Relaxed structures: NiTeO2

One point defect at a time was put into NiTeO2: O vacancy; Te-on-Ni antisite. The perfect cell has 32 atoms. Its lattice was held, and the atoms relaxed.

A neutral O vacancy in NiTeO2 (R-3m), 32-atom cell, spin-polarized, relaxed in r2SCAN:
{"group": "R3m", "cell": {"a": 6.292, "c": 36.978}, "sites": [["Ni", "3a", 0, 0, 0.4977], ["Ni", "3a", 0, 0, 0.9981], ["Ni", "9b", 0.1723, 0.3446, 0.8327], ["Ni", "9b", 0.1752, 0.3503, 0.3327], ["O", "3a", 0, 0, 0.1895], ["O", "3a", 0, 0, 0.6951], ["O", "3a", 0, 0, 0.8083], ["O", "9b", 0.0048, 0.5024, 0.1923], ["O", "9b", 0.0118, 0.5059, 0.3061], ["O", "9b", 0.1676, 0.3351, 0.1373], ["O", "9b", 0.1699, 0.3398, 0.0247], ["Te", "3a", 0, 0, 0.2884], ["Te", "3a", 0, 0, 0.7525], ["Te", "9b", 0.0082, 0.5041, 0.2471], ["Te", "9b", 0.1675, 0.3351, 0.0815]]}

A neutral O vacancy in NiTeO2 (R-3m), 32-atom cell, spin-polarized, relaxed in PBEsol (doubtful):
{"group": "R3m", "cell": {"a": 6.233, "c": 36.882}, "sites": [["Ni", "3a", 0, 0, 0.4981], ["Ni", "3a", 0, 0, 0.9981], ["Ni", "9b", 0.1695, 0.3389, 0.3321], ["Ni", "9b", 0.1706, 0.3412, 0.8327], ["O", "3a", 0, 0, 0.1876], ["O", "3a", 0, 0, 0.6978], ["O", "3a", 0, 0, 0.8119], ["O", "9b", 0.0073, 0.5036, 0.1919], ["O", "9b", 0.0258, 0.5129, 0.3094], ["O", "9b", 0.1679, 0.3359, 0.1378], ["O", "9b", 0.1789, 0.3577, 0.021], ["Te", "3a", 0, 0, 0.2842], ["Te", "3a", 0, 0, 0.7526], ["Te", "9b", 0.0076, 0.5038, 0.2474], ["Te", "9b", 0.1688, 0.3377, 0.0818]]}

A neutral Te-on-Ni antisite in NiTeO2 (R-3m), 32-atom cell, spin-polarized, relaxed in r2SCAN:
{"group": "R-3m", "cell": {"a": 6.292, "c": 36.978}, "sites": [["Ni", "3b", 0, 0, 0.5], ["Ni", "9d", 0, 0.5, 0.5], ["Ni", "9e", 0, 0.5, 0], ["O", "6c", 0, 0, 0.1939], ["O", "6c", 0, 0, 0.3071], ["O", "18h", 0.0001, 0.5001, 0.1923], ["O", "18h", 0.0014, 0.5007, 0.6939], ["Te", "3a", 0, 0, 0], ["Te", "6c", 0, 0, 0.2499], ["Te", "18h", 0.0025, 0.5012, 0.2458]]}

A neutral Te-on-Ni antisite in NiTeO2 (R-3m), 32-atom cell, spin-polarized, relaxed in PBEsol:
{"group": "R-3m", "cell": {"a": 6.233, "c": 36.882}, "sites": [["Ni", "3b", 0, 0, 0.5], ["Ni", "9d", 0, 0.5, 0.5], ["Ni", "9e", 0, 0.5, 0], ["O", "6c", 0, 0, 0.1934], ["O", "6c", 0, 0, 0.3073], ["O", "18h", 0.0011, 0.5006, 0.8084], ["O", "18h", 0.0078, 0.5039, 0.3061], ["Te", "3a", 0, 0, 0], ["Te", "6c", 0, 0, 0.2501], ["Te", "18h", 0.0028, 0.5014, 0.246]]}
